ZrCo2P2 (I4/mmm)

The starting structure is a calculated one from the Alexandria database (agm002177680).

How was it computed?
The geometry is from PBEsol (VASP, 450 eV cutoff) under symmetry constraints. Single-point runs followed with the hybrid HSE06 (VASP).

Computing times, on virtual CPUs of a shared Intel Xeon server
Method | k-points | One run
PBEsol (VASP) | 10×10×10 | not given
r2SCAN (GPAW) | 10×10×10 | 5.5 min on 8 CPUs
HSE06 (VASP) | 8×8×8 | not given
PBEsol+DMFT (w2dynamics) | 16×16×16 | not given
One run is the wall time to compute the 5-atom cell from scratch, at fixed geometry with those k-points, plus any analysis of its bands, orbitals and charges, which differs between methods. HSE06 (VASP) takes its exact exchange from every second k-point along each axis. DMFT's k-points and times are for primitive cells, which can have fewer atoms, and one run covers its bands and all the iterations of its loop.

The formation energy's elemental references include orthorhombic P. The anisotropy is the energy with the spins across an axis, as a mean over such directions, less that with them along it. Here that axis is the crystal's main axis of symmetry. It is the spin-orbit part alone, with no dipolar or shape energy, for a perfectly ordered crystal at 0 K, from the magnetic force theorem on a finer k-mesh than the one listed (in the first method, 18×18×18). In tests on 17 metals, PBEsol gave the measured sign for 16, but came within a factor of two for only 10. HSE06 tends to make a metal's bands too wide and its moments too large, so a GGA is often nearer to measurement. Bulk ZrCo2P2 was computed with parallel spins. At its relaxed geometry under PBEsol, the lower of two antiparallel starts ends within 15 meV per magnetic atom, so the true order is left open.

Where are the atoms?
The crystal is tetragonal (I4/mmm). Its primitive cell in POSCAR format:
ZrCo2P2
1.0
0 3.6596 0
3.6596 0 0
-1.8298 -1.8298 -4.6418
P Co Zr
2 2 1
Direct
0.6216 0.6216 0.2432
0.3784 0.3784 0.7568
0.25 0.75 0.5
0.75 0.25 0.5
0 0 0

What does the calculation predict?
Formation energy (eV/atom): PBEsol gives −1.054
Spin moment per atom (μB): PBEsol gives 0.20, HSE06 gives 0.33
Volume per atom (Å³): PBEsol gives 12.43
Magnetocrystalline anisotropy (positive for an easy axis), in meV/atom: PBEsol gives 0.027

It has no band gap in PBEsol, and the states at the Fermi level are mainly Co d. It has none in HSE06 either. Dynamical mean-field theory (PBEsol+DMFT in w2dynamics; U = 7.3 eV and J = 0.88 eV on Co d; a static U of 2 eV on P p) describes the paramagnet at 600 K. Such results depend on U and J, and some true Mott insulators stay metals. The paramagnet is a Fermi liquid. It has a mass enhancement of 1.5 and no large unscreened d moment.

What is known of its stability?
At 0 K, PBEsol finds no imaginary vibration at the zone centre.